Crystal record: PbTi4O9 (C2)

PbTi4O9 was built from PbGe4O9 (C2) by replacing Ge by Ti.

How was it computed?
Structure relaxed by HSE06 in a DFT program. Relaxed separately: r2SCAN and the machine-learned potential MACE-MPA-0.

Computing times, on virtual CPUs of a shared AMD EPYC server
Method | k-points | One run
HSE06 | 3×3×4 | 2.6 min on 1 CPU
r2SCAN | 4×4×6 | 91 s on 1 CPU
r2SCAN+rVV10 | 4×4×6 | 75 s on 1 CPU
DD-PBE0 | 3×3×3 | 90 s on 1 CPU
MACE-MPA-0 | n/a | under 1 s on 1 CPU
One run is the wall time to compute the 14-atom cell from scratch, at fixed geometry with those k-points, plus any analysis of its bands, orbitals and charges, which differs between methods. One run of DD-PBE0 leaves out the run for its permittivity. Semilocal runs correct the energies, forces and stresses of HSE06 for a coarse k-mesh, and a single run's time leaves them out.

Spin-orbit coupling is left out of the properties listed below, though the crystal holds Pb. The HSE06 k-mesh is coarse, which can put its gap about 0.05 eV off.

What does the calculation predict?
Property | Method and value
Band gap (eV) | HSE06 gives 4.32, r2SCAN gives 3.18
Formation energy (eV/atom) | HSE06 gives −2.881, r2SCAN gives −2.996, MACE-MPA-0 gives −2.923
Volume per atom (Å³) | HSE06 gives 13.77, r2SCAN gives 13.73, MACE-MPA-0 gives 14.35
Harmonic-mean electron mass (m_e) | r2SCAN gives 4.049
Harmonic-mean hole mass (m_e) | r2SCAN gives 2.86

In HSE06 the gap is direct.

What is known of its stability?
At 0 K, HSE06 finds no imaginary vibration at the zone centre, though MACE-MPA-0 finds it unstable against strain.

Where are the atoms?
data_PbTi4O9
_symmetry_space_group_name_H-M 'C2'
_symmetry_Int_Tables_number 5
_cell_length_a 7.6
_cell_length_b 11.305
_cell_length_c 4.985
_cell_angle_alpha 90
_cell_angle_beta 115.8
_cell_angle_gamma 90
loop_
_atom_site_label
_atom_site_fract_x
_atom_site_fract_y
_atom_site_fract_z
O1 0 0.2517 0
O2 0.3952 0.3216 0.1547
O3 0.3536 0.0756 0.1031
O4 0.1846 0.4225 0.4933
O5 0.3139 0.17 0.5741
Ti1 0 0.6801 0
Ti2 0 0.5296 0.5
Ti3 0.2276 0.2926 0.3132
Pb1 0 0.9925 0